Tetragonal Cs4RbAgO2Te from first principles

This crystal was derived from Cs5AgO2Te (P4/mmm) by replacing 20% of the Cs by Rb in an ordered pattern.

Method
The geometry is from r2SCAN (500 eV cutoff) under symmetry constraints. Single-point runs followed with the hybrid HSE06. Values from PBEsol and the machine-learned potential MACE-MPA-0 follow a separate relaxation.

Computing times, on virtual CPUs of a shared AMD EPYC server
Method | k-points | One run
r2SCAN | 4×4×3 | 45 s on 1 CPU
PBEsol | 4×4×3 | 39 s on 1 CPU
r2SCAN+D4 | 4×4×3 | 22 s on 1 CPU
HSE06 | 2×2×2 | 52 s on 1 CPU
MACE-MPA-0 | n/a | under 1 s on 1 CPU
One run is the wall time to compute the 9-atom cell from scratch, at fixed geometry with those k-points, plus any analysis of its bands, orbitals and charges, which differs between methods.

Spin-orbit coupling is left out of the properties listed below, though the crystal holds Te.

Structure
{"space_group": "P4/mmm (No. 123)", "abc_angstrom": [5.976, 5.976, 9.619], "angles": [90, 90, 90], "sites": [["O", "2g", 0, 0, 0.2904], ["Ag", "1b", 0, 0, 0.5], ["Te", "1c", 0.5, 0.5, 0], ["Rb", "1a", 0, 0, 0], ["Cs", "4i", 0, 0.5, 0.2649]]}

Cs has 2 O at 3.00 and 2 Te at 3.93 Å.

Properties
Property | Method and value
Band gap (eV) | r2SCAN gives 1.42, HSE06 gives 2.21, PBEsol gives 1.19
Formation energy (eV/atom) | r2SCAN gives −1.118, PBEsol gives −0.999, MACE-MPA-0 gives −1.018
Volume per atom (Å³) | r2SCAN gives 38.17, PBEsol gives 36.72, MACE-MPA-0 gives 38.88
Mean static permittivity | r2SCAN gives 9.4
Bulk modulus (GPa) | PBEsol gives 20, MACE-MPA-0 gives 19
Harmonic-mean electron mass (m_e) | r2SCAN gives 0.528, PBEsol gives 0.441

In r2SCAN the gap is nearly direct; the valence edge is mainly O p; the conduction edge is mainly Cs s.

Stability
At 0 K, r2SCAN finds no imaginary vibration at the zone centre, though MACE-MPA-0 finds a vibration that is very soft or unstable. Its r2SCAN energy of mixing from Cs5AgO2Te and Rb5AgO2Te in the P4/mmm structure is +8 meV/atom.